Relaxed structures: InGa3Al4As8

One point defect at a time was put into InGa3Al4As8: Ga-on-Al antisite (site 3 of 3); Ga vacancy (site 2 of 2). The perfect cell has 32 atoms. Its lattice was held, and the atoms relaxed.

A neutral Ga-on-Al antisite (site 3 of 3) in InGa3Al4As8 (C2), 32-atom cell, relaxed in r2SCAN (VASP):
32
Lattice="5.7301 -5.7283 -0.0022 5.7301 5.7283 -0.0022 -0.0044 0 11.445" pbc="T T T"
Al 2.868 2.863 0.002
Al 5.73 5.725 -0.003
As 7.102 -4.237 1.362
As 4.348 -1.489 1.37
As 10.027 -1.431 1.424
As 7.166 1.431 1.427
Ga 5.728 -2.865 2.86
In 2.864 0.008 2.86
Al 8.594 -0.006 2.858
Ga 5.73 2.864 2.858
As 7.161 -1.431 4.292
As 10.022 1.431 4.288
As 7.11 4.239 4.348
As 4.355 1.491 4.356
Al 2.866 -2.864 5.725
Al 8.59 -2.865 5.716
Ga -0.002 -0.001 5.724
Al 5.728 -0.004 5.721
As 4.296 -1.433 7.148
As 7.101 1.491 7.084
As 4.346 4.239 7.093
As 1.432 1.433 7.151
Ga 5.726 -2.864 8.583
Ga 2.862 -0.004 8.583
In 8.592 0.008 8.58
Ga 5.727 2.864 8.58
As 4.292 1.433 10.014
As 7.158 4.296 10.015
As 4.353 -4.237 10.079
As 7.108 -1.49 10.07
Ga 5.725 -0.001 11.442
Al 8.587 2.864 11.438

A neutral Ga-on-Al antisite (site 3 of 3) in InGa3Al4As8 (C2), 32-atom cell, relaxed in PBEsol (GPAW):
32
Lattice="5.7392 -5.7366 -0.002 5.7392 5.7366 -0.002 -0.004 0 11.4605" pbc="T T T"
Ga 5.739 0.002 -0.003
Al 2.875 2.868 0.003
Al 5.739 5.731 -0.002
As 7.12 -4.249 1.366
As 4.349 -1.489 1.374
As 10.042 -1.432 1.427
As 7.179 1.434 1.431
Ga 5.738 -2.869 2.864
In 2.869 0.005 2.864
Al 8.608 -0.005 2.862
Ga 5.739 2.868 2.863
As 7.174 -1.432 4.297
As 10.036 1.434 4.293
As 4.357 1.488 4.36
As 7.127 4.248 4.352
Ga 5.738 -5.735 5.729
Al 2.874 -2.869 5.732
Al 8.601 -2.869 5.723
Al 5.737 -0.005 5.728
As 7.119 1.488 7.096
As 4.347 4.248 7.104
As 4.303 -1.434 7.157
As 1.435 1.437 7.161
Ga 5.735 -2.868 8.594
Ga 2.867 -0.003 8.594
In 8.606 0.005 8.592
Ga 5.737 2.868 8.592
As 1.431 -1.434 10.032
As 4.298 1.437 10.028
As 4.354 -4.249 10.091
As 7.125 -1.489 10.082
Al 8.599 2.868 11.454

A neutral Ga vacancy (site 2 of 2) in InGa3Al4As8 (C2), 32-atom cell, relaxed in r2SCAN (VASP):
{"group": "C2", "cell": {"a": 11.46, "b": 11.457, "c": 11.445, "beta": 90.04}, "sites": [["Al", "2a", 0, 0.9992, 0], ["Al", "2b", 0, 0.4972, 0.5], ["Al", "4c", 0.2486, 0.7496, 0.5037], ["Al", "4c", 0.2491, 0.75, 0.9975], ["Al", "4c", 0.2497, 0.002, 0.7482], ["As", "4c", 0.1034, 0.8698, 0.3984], ["As", "4c", 0.118, 0.1304, 0.1211], ["As", "4c", 0.1228, 0.624, 0.6211], ["As", "4c", 0.125, 0.8758, 0.8731], ["As", "4c", 0.125, 0.375, 0.3733], ["As", "4c", 0.1251, 0.627, 0.1253], ["As", "4c", 0.1251, 0.373, 0.8798], ["As", "4c", 0.1294, 0.1301, 0.625], ["Ga", "2a", 0, 0.5022, 0], ["Ga", "4c", 0.0016, 0.749, 0.7458], ["Ga", "4c", 0.0043, 0.2509, 0.7489], ["In", "4c", 0.2365, 0.9941, 0.2588]]}

A neutral Ga vacancy (site 2 of 2) in InGa3Al4As8 (C2), 32-atom cell, relaxed in PBEsol (GPAW):
{"group": "C2", "cell": {"a": 11.478, "b": 11.473, "c": 11.461, "beta": 90.04}, "sites": [["Al", "2a", 0, 0.9984, 0], ["Al", "2b", 0, 0.4963, 0.5], ["Al", "4c", 0.2484, 0.7501, 0.5009], ["Al", "4c", 0.2487, 0.7498, 0.9979], ["Al", "4c", 0.2489, 0.0025, 0.7466], ["As", "4c", 0.0981, 0.8754, 0.4048], ["As", "4c", 0.1182, 0.1298, 0.1213], ["As", "4c", 0.1236, 0.6239, 0.6201], ["As", "4c", 0.1248, 0.1247, 0.6196], ["As", "4c", 0.1253, 0.6276, 0.1271], ["As", "4c", 0.1253, 0.8757, 0.8726], ["As", "4c", 0.1255, 0.3742, 0.3737], ["As", "4c", 0.1262, 0.3731, 0.878], ["Ga", "2a", 0, 0.5027, 0], ["Ga", "4c", 0.0011, 0.7509, 0.7436], ["Ga", "4c", 0.005, 0.2492, 0.7472], ["In", "4c", 0.235, 0.994, 0.2605]]}
